Relaxed structures: SrGa2Te4

The amount of La in SrGa2Te4 was varied, by putting it in place of one Sr atom in cells of 42 and 28 atoms. In each cell the atoms and the lattice relaxed.

La substituting for Sr in SrGa2Te4 (Cccm), 16.7% La, relaxed in r2SCAN (VASP):
{"group": "C222", "cell": {"a": 11.719, "b": 20.34, "c": 11.779}, "sites": [["Ga", "8l", 0.2381, 0.1663, 0.7497], ["Ga", "8l", 0.2413, 0.1675, 0.2458], ["Ga", "8l", 0.2426, 0.4992, 0.7498], ["La", "2a", 0, 0, 0], ["Sr", "2d", 0, 0, 0.5], ["Sr", "4g", 0, 0.3335, 0], ["Sr", "4h", 0, 0.3336, 0.5], ["Te", "4k", 0.25, 0.25, 0.0725], ["Te", "4k", 0.25, 0.25, 0.42], ["Te", "8l", 0.0753, 0.0786, 0.244], ["Te", "8l", 0.0773, 0.2564, 0.7503], ["Te", "8l", 0.0782, 0.413, 0.2488], ["Te", "8l", 0.2427, 0.0828, 0.9247], ["Te", "8l", 0.2477, 0.0834, 0.5764]]}

La substituting for Sr in SrGa2Te4 (Cccm), 16.7% La, relaxed in PBEsol (GPAW):
{"group": "C222", "cell": {"a": 11.46, "b": 20.071, "c": 11.515}, "sites": [["Ga", "8l", 0.2382, 0.1664, 0.2493], ["Ga", "8l", 0.2421, 0.1673, 0.7468], ["Ga", "8l", 0.2434, 0.499, 0.2498], ["La", "2d", 0, 0, 0.5], ["Sr", "2a", 0, 0, 0], ["Sr", "4g", 0, 0.334, 0], ["Sr", "4h", 0, 0.3339, 0.5], ["Te", "4k", 0.25, 0.25, 0.5679], ["Te", "4k", 0.25, 0.25, 0.9264], ["Te", "8l", 0.0698, 0.079, 0.7445], ["Te", "8l", 0.0716, 0.2563, 0.2502], ["Te", "8l", 0.0725, 0.414, 0.749], ["Te", "8l", 0.2429, 0.083, 0.43], ["Te", "8l", 0.2477, 0.0833, 0.0705]]}

La substituting for Sr in SrGa2Te4 (Cccm), 25% La, relaxed in r2SCAN (VASP):
{"group": "I222", "cell": {"a": 6.787, "b": 11.694, "c": 23.494}, "sites": [["Ga", "8k", 0.001, 0.2392, 0.3762], ["Ga", "8k", 0.0014, 0.241, 0.8751], ["La", "2d", 0, 0.5, 0], ["Sr", "2b", 0, 0.5, 0.5], ["Sr", "4j", 0, 0.5, 0.25], ["Te", "8k", 0.2333, 0.4256, 0.1221], ["Te", "8k", 0.2353, 0.4227, 0.6242], ["Te", "8k", 0.2462, 0.2555, 0.9631], ["Te", "8k", 0.2483, 0.2489, 0.2888]]}

La substituting for Sr in SrGa2Te4 (Cccm), 25% La, relaxed in PBEsol (GPAW):
{"group": "I222", "cell": {"a": 6.688, "b": 11.437, "c": 23.031}, "sites": [["Ga", "8k", 0.0014, 0.2401, 0.3764], ["Ga", "8k", 0.0025, 0.2411, 0.875], ["La", "2d", 0, 0.5, 0], ["Sr", "2b", 0, 0.5, 0.5], ["Sr", "4j", 0, 0.5, 0.2498], ["Te", "8k", 0.2343, 0.4306, 0.1223], ["Te", "8k", 0.2365, 0.4283, 0.6245], ["Te", "8k", 0.2463, 0.255, 0.9659], ["Te", "8k", 0.2473, 0.2486, 0.286]]}
